Relaxed structures: Hg2ZnTe3

Films of Hg2ZnTe3 with (100) faces were cut to different thicknesses. Each has the bulk's composition, and bare surfaces. Indices refer to the conventional cell of the ordered crystal (I-4m2). On the cubic axes of the simpler crystal in which Zn and Hg aren't told apart, (100) is of the type {110}. The in-plane lattice was held at the bulk's, and all atoms relaxed.

Hg2ZnTe3 (I-4m2), relaxed in HSE06:
{"group": "I-4m2", "cell": {"a": 4.536, "c": 19.319}, "sites": [["Hg", "4e", 0, 0, 0.1627], ["Te", "2c", 0, 0.5, 0.25], ["Te", "4f", 0, 0.5, 0.575], ["Zn", "2b", 0, 0, 0.5]]}

The (100) surface of Hg2ZnTe3 (I-4m2), 4.5 Å film, relaxed in HSE06:
12
Lattice="19.3149 0 0 0 4.532 0 0 0 15.2418" pbc="T T F"
Te 14.25 0 6.207
Te 1.241 0 6.253
Te 7.981 0 6.298
Zn 0.229 2.266 7.202
Hg 6.728 2.266 7.313
Hg 13.03 2.266 7.262
Hg 16.386 0 7.929
Hg 3.372 0 7.98
Zn 9.886 0 8.04
Te 17.638 2.266 8.944
Te 4.592 2.266 9.035
Te 10.899 2.266 8.989

The (100) surface of Hg2ZnTe3 (I-4m2), 4.5 Å film, relaxed in PBEsol:
12
Lattice="19.1499 0 0 0 4.4908 0 0 0 15.2418" pbc="T T F"
Te 1.213 0 6.248
Te 14.127 0 6.214
Te 7.927 0 6.291
Zn 0.228 2.245 7.21
Hg 6.679 2.245 7.317
Hg 12.913 2.245 7.279
Hg 16.254 0 7.925
Hg 3.338 0 7.963
Zn 9.803 0 8.032
Te 4.552 2.245 9.028
Te 10.788 2.245 8.994
Te 17.502 2.245 8.951

The (100) surface of Hg2ZnTe3 (I-4m2), 4.5 Å film, relaxed in r2SCAN:
12
Lattice="19.3475 0 0 0 4.5274 0 0 0 15.2418" pbc="T T F"
Te 14.273 0 6.199
Te 1.222 0 6.256
Te 8.009 0 6.294
Zn 0.231 2.264 7.213
Hg 6.747 2.264 7.327
Hg 13.05 2.264 7.275
Hg 16.421 0 7.915
Hg 3.376 0 7.967
Zn 9.905 0 8.029
Te 17.682 2.264 8.948
Te 4.599 2.264 9.043
Te 10.896 2.264 8.986

The (100) surface of Hg2ZnTe3 (I-4m2), 4.5 Å film, relaxed in r2SCAN+D3(BJ):
12
Lattice="19.2465 0 0 0 4.4967 0 0 0 15.2418" pbc="T T F"
Te 1.223 0 6.246
Te 14.203 0 6.168
Te 7.968 0 6.282
Zn 0.229 2.248 7.215
Hg 6.705 2.248 7.338
Hg 12.976 2.248 7.262
Hg 16.329 0 7.904
Hg 3.352 0 7.98
Zn 9.852 0 8.026
Te 10.846 2.248 8.995
Te 17.592 2.248 8.959
Te 4.58 2.248 9.074

The (100) surface of Hg2ZnTe3 (I-4m2), 6.7 Å film, relaxed in HSE06:
18
Lattice="19.3149 0 0 0 4.532 0 0 0 17.4837" pbc="T T F"
Te 14.521 0 6.245
Te 1.403 0 6.274
Te 8.203 0 6.384
Hg 13.103 2.266 6.94
Zn 0.234 2.266 6.956
Hg 6.751 2.266 7.001
Hg 2.789 0 8.742
Zn 9.442 0 8.742
Hg 15.844 0 8.742
Te 4.573 2.266 8.742
Te 10.975 2.266 8.742
Te 17.636 2.266 8.742
Zn 0.234 2.266 10.527
Hg 6.751 2.266 10.483
Hg 13.103 2.266 10.544
Te 8.203 0 11.099
Te 1.403 0 11.21
Te 14.521 0 11.239

The (100) surface of Hg2ZnTe3 (I-4m2), 6.7 Å film, relaxed in PBEsol:
18
Lattice="19.1499 0 0 0 4.4908 0 0 0 17.4837" pbc="T T F"
Te 1.38 0 6.281
Te 14.409 0 6.254
Te 8.154 0 6.406
Zn 0.241 2.245 7
Hg 13 2.245 6.986
Hg 6.705 2.245 7.057
Hg 2.733 0 8.742
Zn 9.357 0 8.742
Hg 15.699 0 8.742
Te 4.506 2.245 8.742
Te 10.857 2.245 8.742
Te 17.477 2.245 8.742
Hg 6.705 2.245 10.427
Zn 0.241 2.245 10.484
Hg 13 2.245 10.497
Te 8.154 0 11.077
Te 1.38 0 11.202
Te 14.409 0 11.229

The (100) surface of Hg2ZnTe3 (I-4m2), 6.7 Å film, relaxed in r2SCAN:
18
Lattice="19.3475 0 0 0 4.5274 0 0 0 17.4837" pbc="T T F"
Te 14.561 0 6.232
Te 1.378 0 6.262
Te 8.238 0 6.399
Zn 0.238 2.264 6.977
Hg 6.775 2.264 7.041
Hg 13.14 2.264 6.965
Hg 2.747 0 8.742
Zn 9.465 0 8.742
Hg 15.855 0 8.742
Te 4.558 2.264 8.742
Te 10.986 2.264 8.742
Te 17.675 2.264 8.742
Hg 6.775 2.264 10.443
Zn 0.238 2.264 10.507
Hg 13.14 2.264 10.519
Te 8.238 0 11.085
Te 1.378 0 11.222
Te 14.561 0 11.252

The (100) surface of Hg2ZnTe3 (I-4m2), 6.7 Å film, relaxed in r2SCAN+D3(BJ):
18
Lattice="19.2465 0 0 0 4.4967 0 0 0 17.4837" pbc="T T F"
Te 14.501 0 6.223
Te 1.377 0 6.253
Te 8.207 0 6.395
Zn 0.231 2.248 6.975
Hg 6.732 2.248 7.043
Hg 13.07 2.248 6.964
Hg 2.712 0 8.742
Zn 9.413 0 8.742
Hg 15.759 0 8.742
Te 4.528 2.248 8.742
Te 10.932 2.248 8.742
Te 17.582 2.248 8.742
Hg 6.732 2.248 10.44
Zn 0.231 2.248 10.508
Hg 13.07 2.248 10.52
Te 8.207 0 11.089
Te 1.377 0 11.231
Te 14.501 0 11.26

The (100) surface of Hg2ZnTe3 (I-4m2), 9.0 Å film, relaxed in HSE06:
24
Lattice="19.3149 0 0 0 4.532 0 0 0 19.7255" pbc="T T F"
Te 1.299 0 6.228
Te 14.491 0 6.188
Te 8.207 0 6.282
Zn 0.24 2.266 7.091
Hg 6.829 2.266 7.068
Hg 13.138 2.266 7.056
Hg 3.015 0 8.426
Zn 9.576 0 8.525
Hg 16.027 0 8.502
Te 4.679 2.266 8.801
Te 11.029 2.266 8.827
Te 17.703 2.266 8.927
Te 8.046 0 10.798
Te 1.371 0 10.899
Te 14.336 0 10.925
Hg 6.369 2.266 11.224
Zn 19.233 2.266 11.201
Hg 12.673 2.266 11.3
Zn 9.897 0 12.634
Hg 3.48 0 12.67
Hg 16.487 0 12.658
Te 17.864 2.266 13.444
Te 4.833 2.266 13.537
Te 10.957 2.266 13.497

The (100) surface of Hg2ZnTe3 (I-4m2), 9.0 Å film, relaxed in PBEsol:
24
Lattice="19.1499 0 0 0 4.4908 0 0 0 19.7255" pbc="T T F"
Te 14.386 0 6.218
Te 1.279 0 6.253
Te 8.156 0 6.311
Zn 0.253 2.245 7.138
Hg 6.783 2.245 7.125
Hg 13.044 2.245 7.105
Hg 2.955 0 8.467
Zn 9.484 0 8.544
Hg 15.885 0 8.542
Te 4.624 2.245 8.819
Te 10.915 2.245 8.835
Te 17.561 2.245 8.951
Te 7.986 0 10.775
Te 1.34 0 10.891
Te 14.199 0 10.906
Hg 6.31 2.245 11.184
Zn 19.059 2.245 11.182
Hg 12.53 2.245 11.259
Hg 3.469 0 12.62
Zn 9.827 0 12.587
Hg 16.358 0 12.601
Te 17.731 2.245 13.414
Te 4.811 2.245 13.508
Te 10.854 2.245 13.473

The (100) surface of Hg2ZnTe3 (I-4m2), 9.0 Å film, relaxed in r2SCAN:
24
Lattice="19.3475 0 0 0 4.5274 0 0 0 19.7255" pbc="T T F"
Te 1.259 0 6.228
Te 14.527 0 6.177
Te 8.235 0 6.29
Zn 0.237 2.264 7.121
Hg 6.854 2.264 7.112
Hg 13.176 2.264 7.087
Hg 3.003 0 8.41
Zn 9.6 0 8.516
Hg 16.064 0 8.49
Te 4.674 2.264 8.815
Te 11.036 2.264 8.827
Te 17.746 2.264 8.952
Te 8.072 0 10.773
Te 1.362 0 10.898
Te 14.348 0 10.91
Hg 6.39 2.264 11.236
Zn 19.274 2.264 11.21
Hg 12.677 2.264 11.316
Hg 3.503 0 12.639
Zn 9.911 0 12.605
Hg 16.528 0 12.613
Te 17.909 2.264 13.436
Te 4.853 2.264 13.549
Te 10.932 2.264 13.497

The (100) surface of Hg2ZnTe3 (I-4m2), 9.0 Å film, relaxed in r2SCAN+D3(BJ):
24
Lattice="19.2465 0 0 0 4.4967 0 0 0 19.7255" pbc="T T F"
Te 1.247 0 6.221
Te 14.458 0 6.17
Te 8.205 0 6.288
Zn 0.23 2.248 7.13
Hg 6.819 2.248 7.129
Hg 13.107 2.248 7.1
Hg 2.98 0 8.402
Zn 9.552 0 8.516
Hg 15.975 0 8.486
Te 4.648 2.248 8.828
Te 10.982 2.248 8.843
Te 17.653 2.248 8.965
Te 8.029 0 10.761
Te 1.359 0 10.883
Te 14.272 0 10.898
Hg 6.351 2.248 11.239
Zn 19.176 2.248 11.21
Hg 12.603 2.248 11.324
Hg 3.483 0 12.626
Zn 9.853 0 12.596
Hg 16.442 0 12.596
Te 17.828 2.248 13.438
Te 10.87 2.248 13.505
Te 4.835 2.248 13.556

The (100) surface of Hg2ZnTe3 (I-4m2), 11.2 Å film, relaxed in HSE06:
30
Lattice="19.3149 0 0 0 4.532 0 0 0 21.9674" pbc="T T F"
Te 1.418 0 6.216
Te 14.525 0 6.185
Te 8.265 0 6.368
Zn 0.311 2.266 6.996
Hg 6.852 2.266 7.043
Hg 13.153 2.266 6.98
Hg 2.946 0 8.572
Hg 16.008 0 8.557
Zn 9.547 0 8.679
Te 4.665 2.266 8.722
Te 11.028 2.266 8.745
Te 17.726 2.266 8.779
Te 1.381 0 10.984
Te 8.116 0 10.984
Te 14.465 0 10.984
Hg 6.384 2.266 10.984
Hg 12.776 2.266 10.984
Zn 19.223 2.266 10.984
Te 4.665 2.266 13.245
Te 11.028 2.266 13.222
Te 17.726 2.266 13.189
Zn 9.547 0 13.288
Hg 2.946 0 13.396
Hg 16.008 0 13.411
Hg 6.852 2.266 14.924
Zn 0.311 2.266 14.971
Hg 13.153 2.266 14.987
Te 8.265 0 15.599
Te 1.418 0 15.751
Te 14.525 0 15.783

The (100) surface of Hg2ZnTe3 (I-4m2), 11.2 Å film, relaxed in PBEsol:
30
Lattice="19.1499 0 0 0 4.4908 0 0 0 21.9674" pbc="T T F"
Te 1.402 0 6.244
Te 14.405 0 6.22
Te 8.215 0 6.421
Hg 13.046 2.245 7.047
Zn 0.328 2.245 7.054
Hg 6.805 2.245 7.121
Hg 2.898 0 8.602
Hg 15.874 0 8.581
Zn 9.464 0 8.714
Te 4.607 2.245 8.754
Te 10.914 2.245 8.778
Te 17.581 2.245 8.803
Te 1.342 0 10.984
Te 8.057 0 10.984
Te 14.35 0 10.984
Hg 6.336 2.245 10.984
Hg 12.67 2.245 10.984
Zn 19.049 2.245 10.984
Te 4.607 2.245 13.213
Te 10.914 2.245 13.189
Te 17.581 2.245 13.164
Zn 9.464 0 13.254
Hg 2.898 0 13.366
Hg 15.874 0 13.387
Hg 6.805 2.245 14.847
Zn 0.328 2.245 14.914
Hg 13.046 2.245 14.921
Te 8.215 0 15.546
Te 1.402 0 15.723
Te 14.405 0 15.747

The (100) surface of Hg2ZnTe3 (I-4m2), 11.2 Å film, relaxed in r2SCAN:
30
Lattice="19.3475 0 0 0 4.5274 0 0 0 21.9674" pbc="T T F"
Te 1.394 0 6.208
Te 14.553 0 6.176
Te 8.302 0 6.392
Zn 0.32 2.264 7.017
Hg 13.185 2.264 7.013
Hg 6.882 2.264 7.091
Hg 16.036 0 8.549
Hg 2.922 0 8.57
Zn 9.569 0 8.693
Te 4.659 2.264 8.726
Te 11.034 2.264 8.755
Te 17.771 2.264 8.784
Te 1.357 0 10.984
Te 8.144 0 10.984
Te 14.501 0 10.984
Hg 6.396 2.264 10.984
Hg 12.804 2.264 10.984
Zn 19.248 2.264 10.984
Te 4.659 2.264 13.242
Te 11.034 2.264 13.212
Te 17.771 2.264 13.183
Zn 9.569 0 13.274
Hg 2.922 0 13.397
Hg 16.036 0 13.419
Hg 6.882 2.264 14.877
Zn 0.32 2.264 14.95
Hg 13.185 2.264 14.954
Te 8.302 0 15.575
Te 1.394 0 15.759
Te 14.553 0 15.791

The (100) surface of Hg2ZnTe3 (I-4m2), 11.2 Å film, relaxed in r2SCAN+D3(BJ):
30
Lattice="19.2465 0 0 0 4.4967 0 0 0 21.9674" pbc="T T F"
Te 1.392 0 6.208
Te 14.487 0 6.179
Te 8.269 0 6.399
Zn 0.317 2.248 7.027
Hg 13.114 2.248 7.03
Hg 6.841 2.248 7.11
Hg 2.894 0 8.578
Hg 15.948 0 8.555
Zn 9.517 0 8.703
Te 4.628 2.248 8.74
Te 10.977 2.248 8.771
Te 17.68 2.248 8.795
Te 1.349 0 10.984
Te 8.104 0 10.984
Te 14.434 0 10.984
Hg 6.36 2.248 10.984
Hg 12.741 2.248 10.984
Zn 19.145 2.248 10.984
Te 4.628 2.248 13.227
Te 10.977 2.248 13.197
Te 17.68 2.248 13.173
Zn 9.517 0 13.265
Hg 2.894 0 13.39
Hg 15.948 0 13.413
Zn 0.317 2.248 14.94
Hg 6.841 2.248 14.857
Hg 13.114 2.248 14.937
Te 8.269 0 15.568
Te 1.392 0 15.76
Te 14.487 0 15.789
